Relaxed structures: AgCuIn4

One point defect at a time was put into AgCuIn4: Cu vacancy; In vacancy (site 2 of 2); Ag interstitial. The perfect cell has 24 atoms. Its lattice was held, and the atoms relaxed.

A neutral Cu vacancy in AgCuIn4 (Fmmm), 24-atom cell, relaxed in r2SCAN:
{"group": "C222", "cell": {"a": 9.523, "b": 11.209, "c": 9.523}, "sites": [["Ag", "4g", 0, 0.2507, 0], ["Ag", "4h", 0, 0.2457, 0.5], ["Cu", "2a", 0, 0, 0], ["Cu", "2b", 0, 0.5, 0], ["Cu", "2d", 0, 0, 0.5], ["In", "8l", 0.0862, 0.3868, 0.2569], ["In", "8l", 0.0901, 0.1131, 0.2507], ["In", "8l", 0.2423, 0.3867, 0.5867], ["In", "8l", 0.2491, 0.3862, 0.9105]]}

A neutral Cu vacancy in AgCuIn4 (Fmmm), 24-atom cell, relaxed in PBEsol:
{"group": "C222", "cell": {"a": 9.422, "b": 11.173, "c": 9.419}, "sites": [["Ag", "4g", 0, 0.2512, 0], ["Ag", "4h", 0, 0.2445, 0.5], ["Cu", "2a", 0, 0, 0], ["Cu", "2b", 0, 0.5, 0], ["Cu", "2d", 0, 0, 0.5], ["In", "8l", 0.0855, 0.3863, 0.2574], ["In", "8l", 0.0896, 0.1138, 0.2501], ["In", "8l", 0.2416, 0.3862, 0.5859], ["In", "8l", 0.2493, 0.3856, 0.9106]]}

A neutral In vacancy (site 2 of 2) in AgCuIn4 (Fmmm), 24-atom cell, relaxed in r2SCAN:
23
Lattice="3.3669 3.3669 -5.6047 3.3669 3.3669 5.6047 6.7337 -6.7337 0" pbc="T T T"
In 8.987 -1.025 -4.112
In 4.485 1.034 -4.034
Cu 10.095 -3.35 -2.787
Cu 6.79 0.101 -2.786
In 4.646 -1.279 -1.74
In 7.752 -2.27 -1.635
In 11.102 -1.001 -1.51
In 5.647 2.332 -1.497
In 2.389 0.978 -1.445
In 8.969 1.131 -1.367
Ag 6.722 -6.671 0.002
Ag 10.038 -3.355 0.002
Ag 6.732 0.022 0.015
Ag 10.078 3.369 0.015
In 4.439 -1.072 1.442
In 7.759 -2.253 1.492
In 11.336 -1.236 1.556
In 2.271 1.096 1.587
In 5.7 2.249 1.571
Cu 10.084 -3.361 2.817
Cu 6.633 -0.056 2.818
In 9.004 -1.018 3.97
In 4.402 1.087 4.108

A neutral In vacancy (site 2 of 2) in AgCuIn4 (Fmmm), 24-atom cell, relaxed in PBEsol:
23
Lattice="3.3311 3.3311 -5.5866 3.3311 3.3311 5.5866 6.6604 -6.6604 0" pbc="T T T"
Ag 6.648 0.011 -5.567
In 8.891 -1.022 -4.096
In 4.433 1.033 -4.039
Cu 9.991 -3.319 -2.786
Cu 6.72 0.089 -2.776
In 4.583 -1.252 -1.723
In 7.682 -2.247 -1.604
In 10.999 -1.006 -1.512
In 2.348 0.983 -1.465
In 5.588 2.294 -1.492
In 8.876 1.117 -1.327
Ag 6.65 -6.61 -0.002
Ag 9.941 -3.319 -0.002
Ag 6.652 0.015 0.02
In 4.396 -1.065 1.448
In 7.684 -2.229 1.491
In 11.15 -1.157 1.541
In 5.629 2.229 1.547
In 2.245 1.086 1.554
Cu 9.982 -3.329 2.801
Cu 6.573 -0.058 2.811
In 8.909 -1.019 3.982
In 4.368 1.074 4.095

A neutral Ag interstitial in AgCuIn4 (Fmmm), 24-atom cell, relaxed in r2SCAN:
25
Lattice="3.3669 3.3669 -5.6047 3.3669 3.3669 5.6047 6.7337 -6.7337 0" pbc="T T T"
In 9.01 -1.133 -4.251
In 4.489 0.92 -4.213
Cu 6.764 -0.074 -2.933
Ag 3.425 3.297 -2.885
In 7.693 -2.433 -1.695
In 11.362 -1.117 -1.687
In 9.027 1.098 -1.728
In 4.457 -1.161 -1.635
In 2.337 0.906 -1.593
In 5.741 2.155 -1.605
Cu 9.28 -0.954 -0.163
Ag 6.718 -0.12 -0.102
Ag 3.397 3.217 -0.058
In 4.445 -1.162 1.385
In 2.403 0.971 1.407
In 5.697 2.172 1.423
In 7.786 -2.448 1.471
In 11.269 -1.239 1.487
In 9.032 1.073 1.466
Cu 6.772 -0.075 2.689
Cu 3.448 3.265 2.71
In 9.023 -1.207 3.988
In 4.476 0.965 3.97
Ag 6.752 -0.074 5.471
Ag 3.439 3.26 5.489

A neutral Ag interstitial in AgCuIn4 (Fmmm), 24-atom cell, relaxed in PBEsol:
25
Lattice="3.3311 3.3311 -5.5866 3.3311 3.3311 5.5866 6.6604 -6.6604 0" pbc="T T T"
In 8.904 -1.134 -4.234
In 4.45 0.923 -4.205
Cu 6.693 -0.071 -2.916
Ag 3.389 3.261 -2.874
In 7.604 -2.419 -1.681
In 11.242 -1.112 -1.674
In 8.925 1.091 -1.714
In 4.413 -1.147 -1.626
In 2.311 0.904 -1.584
In 5.679 2.137 -1.592
Cu 9.172 -0.949 -0.159
Ag 6.645 -0.116 -0.099
Ag 3.363 3.184 -0.061
In 4.402 -1.152 1.377
In 2.373 0.962 1.396
In 5.639 2.155 1.414
In 7.692 -2.434 1.463
In 11.157 -1.225 1.471
In 8.934 1.071 1.454
Cu 6.702 -0.073 2.675
Cu 3.411 3.233 2.695
In 8.92 -1.201 3.971
In 4.433 0.963 3.959
Ag 6.685 -0.07 5.45
Ag 3.404 3.232 5.472
